Relaxed structures: HfPt2Si2

Films of HfPt2Si2 with (100) faces were cut to different thicknesses. Each has the bulk's composition, and bare surfaces. Indices refer to the conventional cell of the ordered crystal (I4/mmm). The in-plane lattice was held at the bulk's, and all atoms relaxed.

The (100) surface of HfPt2Si2 (I4/mmm), 3.9 Å film, relaxed in r2SCAN (VASP):
10
Lattice="4.0018 0 0 0 9.9423 0 0 0 14.967" pbc="T T F"
Si 2.001 1.286 6.304
Si 2.001 8.656 6.304
Pt 0 2.52 6.51
Pt 0 7.422 6.51
Hf 2.001 4.971 7.262
Hf 0 0 7.705
Pt 2.001 2.451 8.457
Pt 2.001 7.492 8.457
Si 0 3.685 8.663
Si 0 6.258 8.663

The (100) surface of HfPt2Si2 (I4/mmm), 3.9 Å film, relaxed in PBEsol (GPAW):
10
Lattice="3.9425 0 0 0 10.1235 0 0 0 14.967" pbc="T T F"
Si 1.971 1.288 6.322
Si 1.971 8.835 6.322
Pt 0 2.565 6.51
Pt 0 7.558 6.51
Hf 1.971 5.062 7.237
Hf 0 0 7.73
Pt 1.971 2.496 8.457
Pt 1.971 7.627 8.457
Si 0 3.773 8.645
Si 0 6.35 8.645

The (100) surface of HfPt2Si2 (I4/mmm), 5.9 Å film, relaxed in r2SCAN (VASP):
15
Lattice="4.0018 0 0 0 9.9423 0 0 0 16.9339" pbc="T T F"
Si 2.001 1.198 6.097
Si 2.001 8.744 6.097
Pt 0 2.316 6.571
Pt 0 7.627 6.571
Hf 2.001 4.971 6.999
Hf 0 0 8.467
Pt 2.001 2.182 8.467
Si 0 3.769 8.467
Si 0 6.173 8.467
Pt 2.001 7.76 8.467
Hf 2.001 4.971 9.935
Pt 0 2.316 10.363
Pt 0 7.627 10.363
Si 2.001 1.198 10.837
Si 2.001 8.744 10.837

The (100) surface of HfPt2Si2 (I4/mmm), 5.9 Å film, relaxed in PBEsol (GPAW):
15
Lattice="3.9425 0 0 0 10.1235 0 0 0 16.9339" pbc="T T F"
Si 1.971 1.19 6.133
Si 1.971 8.934 6.133
Pt 0 2.37 6.571
Pt 0 7.754 6.571
Hf 1.971 5.062 7
Hf 0 0 8.467
Pt 1.971 2.229 8.467
Si 0 3.842 8.467
Si 0 6.281 8.467
Pt 1.971 7.894 8.467
Hf 1.971 5.062 9.934
Pt 0 2.37 10.363
Pt 0 7.754 10.363
Si 1.971 1.19 10.801
Si 1.971 8.934 10.801

The (100) surface of HfPt2Si2 (I4/mmm), 7.9 Å film, relaxed in r2SCAN (VASP):
20
Lattice="4.0018 0 0 0 9.9423 0 0 0 18.9009" pbc="T T F"
Si 2.001 1.208 6.077
Si 2.001 8.734 6.077
Pt 0 2.298 6.525
Pt 0 7.644 6.525
Hf 2.001 4.971 6.965
Si 0 3.804 8.35
Si 0 6.139 8.35
Pt 2.001 2.21 8.451
Pt 2.001 7.732 8.451
Hf 0 0 8.704
Hf 2.001 4.971 10.197
Pt 0 2.761 10.449
Pt 0 7.181 10.449
Si 2.001 1.167 10.551
Si 2.001 8.775 10.551
Hf 0 0 11.936
Pt 2.001 2.673 12.376
Pt 2.001 7.269 12.376
Si 0 3.763 12.824
Si 0 6.179 12.824

The (100) surface of HfPt2Si2 (I4/mmm), 7.9 Å film, relaxed in PBEsol (GPAW):
20
Lattice="3.9425 0 0 0 10.1235 0 0 0 18.9009" pbc="T T F"
Si 1.971 1.187 6.145
Si 1.971 8.936 6.145
Pt 0 2.346 6.559
Pt 0 7.778 6.559
Hf 1.971 5.062 6.974
Si 0 3.895 8.39
Si 0 6.229 8.39
Pt 1.971 2.328 8.468
Pt 1.971 7.796 8.468
Hf 0 0 8.571
Hf 1.971 5.062 10.33
Pt 0 2.734 10.433
Pt 0 7.389 10.433
Si 1.971 1.167 10.511
Si 1.971 8.957 10.511
Hf 0 0 11.926
Pt 1.971 2.716 12.341
Pt 1.971 7.407 12.341
Si 0 3.875 12.756
Si 0 6.249 12.756
